Relaxed structures: TiNbMnRu

Films of TiNbMnRu with (110) faces were cut to different thicknesses. Each has the bulk's composition, and bare surfaces. The in-plane lattice was held at the bulk's, and all atoms relaxed.

TiNbMnRu (F-43m), relaxed in PBEsol:
{"group": "F-43m", "cell": {"a": 6.087}, "sites": [["Mn", "4c", 0.25, 0.25, 0.25], ["Nb", "4b", 0, 0, 0.5], ["Ru", "4d", 0.25, 0.25, 0.75], ["Ti", "4a", 0, 0, 0]]}

TiNbMnRu (F-43m), relaxed in r2SCAN+rVV10:
{"group": "F-43m", "cell": {"a": 6.117}, "sites": [["Mn", "4c", 0.25, 0.25, 0.25], ["Nb", "4b", 0, 0, 0.5], ["Ru", "4d", 0.25, 0.25, 0.75], ["Ti", "4a", 0, 0, 0]]}

The (110) surface of TiNbMnRu (F-43m), 4.3 Å film, spin-polarized, relaxed in r2SCAN (doubtful):
8
Lattice="6.1325 0 0 0 4.3363 0 0 0 15.152" pbc="T T F"
Mn 4.593 0 6.429
Nb 0.037 2.168 6.386
Ti 3.031 2.168 6.382
Ru 1.537 0 6.813
Ru 4.603 2.168 8.339
Mn 1.527 2.168 8.723
Nb 3.104 0 8.766
Ti 6.098 0 8.77

The (110) surface of TiNbMnRu (F-43m), 4.3 Å film, spin-polarized, relaxed in PBEsol:
8
Lattice="6.0869 0 0 0 4.3041 0 0 0 15.152" pbc="T T F"
Ti 3.046 2.152 6.507
Nb 6.081 2.152 6.517
Ru 1.519 0 6.633
Mn 4.572 0 6.718
Mn 1.528 2.152 8.434
Ru 4.562 2.152 8.519
Ti 0.002 0 8.645
Nb 3.037 0 8.635

The (110) surface of TiNbMnRu (F-43m), 4.3 Å film, spin-polarized, relaxed in r2SCAN+rVV10 (doubtful):
8
Lattice="6.1172 0 0 0 4.3255 0 0 0 15.152" pbc="T T F"
Mn 4.582 0 6.435
Nb 0.036 2.163 6.382
Ti 3.024 2.163 6.379
Ru 1.534 0 6.811
Ru 4.593 2.163 8.341
Mn 1.523 2.163 8.717
Nb 3.094 0 8.77
Ti 6.083 0 8.773

The (110) surface of TiNbMnRu (F-43m), 6.5 Å film, spin-polarized, relaxed in r2SCAN (doubtful):
12
Lattice="6.1325 0 0 0 4.3363 0 0 0 17.3041" pbc="T T F"
Mn 4.599 0 6.429
Nb 0.059 2.168 6.44
Ti 3.01 2.168 6.407
Ru 1.525 0 6.622
Ti 0.035 0 8.652
Nb 3.049 0 8.652
Mn 1.515 2.168 8.652
Ru 4.611 2.168 8.652
Ru 1.525 0 10.682
Mn 4.599 0 10.875
Nb 0.059 2.168 10.864
Ti 3.01 2.168 10.897

The (110) surface of TiNbMnRu (F-43m), 6.5 Å film, spin-polarized, relaxed in PBEsol:
12
Lattice="6.0869 0 0 0 4.3041 0 0 0 17.3041" pbc="T T F"
Nb 0.008 2.152 6.475
Ti 3.028 2.152 6.45
Ru 1.513 0 6.627
Mn 4.572 0 6.594
Ti 0.03 0 8.652
Nb 3.04 0 8.652
Mn 1.505 2.152 8.652
Ru 4.573 2.152 8.652
Ru 1.513 0 10.677
Mn 4.572 0 10.71
Nb 0.008 2.152 10.83
Ti 3.028 2.152 10.854

The (110) surface of TiNbMnRu (F-43m), 6.5 Å film, spin-polarized, relaxed in r2SCAN+rVV10 (doubtful):
12
Lattice="6.1172 0 0 0 4.3255 0 0 0 17.3041" pbc="T T F"
Mn 4.587 0 6.437
Nb 0.057 2.163 6.441
Ti 3.004 2.163 6.407
Ru 1.522 0 6.624
Ti 0.034 0 8.652
Nb 3.043 0 8.652
Mn 1.512 2.163 8.652
Ru 4.6 2.163 8.652
Ru 1.522 0 10.68
Mn 4.587 0 10.867
Nb 0.057 2.163 10.864
Ti 3.004 2.163 10.897

The (110) surface of TiNbMnRu (F-43m), 8.6 Å film, relaxed in r2SCAN (doubtful: a missing or small moment may come from starting with too little spin, or none):
16
Lattice="6.1325 0 0 0 4.3363 0 0 0 19.4561" pbc="T T F"
Ti 3.078 2.168 6.474
Nb 6.113 2.168 6.471
Ru 1.53 0 6.603
Mn 4.62 0 6.687
Nb 3.076 0 8.631
Ti 6.127 0 8.616
Mn 1.52 2.168 8.615
Ru 4.599 2.168 8.655
Ru 1.533 0 10.801
Mn 4.586 0 10.841
Nb 0.01 2.168 10.825
Ti 3.061 2.168 10.84
Mn 1.554 2.168 12.769
Ru 4.596 2.168 12.853
Ti 0.012 0 12.982
Nb 3.047 0 12.985

The (110) surface of TiNbMnRu (F-43m), 8.6 Å film, relaxed in PBEsol:
16
Lattice="6.0869 0 0 0 4.3041 0 0 0 19.4561" pbc="T T F"
Ti 3.054 2.152 6.498
Nb 6.073 2.152 6.502
Ru 1.52 0 6.612
Mn 4.586 0 6.712
Nb 3.051 0 8.635
Ti 6.081 0 8.622
Mn 1.508 2.152 8.614
Ru 4.562 2.152 8.671
Ru 1.519 0 10.785
Mn 4.551 0 10.842
Nb 0.007 2.152 10.821
Ti 3.038 2.152 10.834
Mn 1.542 2.152 12.744
Ru 4.563 2.152 12.844
Ti 0.011 0 12.958
Nb 3.029 0 12.954

The (110) surface of TiNbMnRu (F-43m), 8.6 Å film, relaxed in r2SCAN+rVV10 (doubtful: a missing or small moment may come from starting with too little spin, or none):
16
Lattice="6.1172 0 0 0 4.3255 0 0 0 19.4561" pbc="T T F"
Ti 3.071 2.163 6.475
Nb 6.097 2.163 6.471
Ru 1.526 0 6.606
Mn 4.608 0 6.69
Nb 3.068 0 8.635
Ti 6.112 0 8.62
Mn 1.516 2.163 8.619
Ru 4.588 2.163 8.657
Ru 1.529 0 10.799
Mn 4.575 0 10.837
Nb 0.01 2.163 10.821
Ti 3.053 2.163 10.837
Mn 1.549 2.163 12.766
Ru 4.584 2.163 12.85
Ti 0.012 0 12.981
Nb 3.039 0 12.985
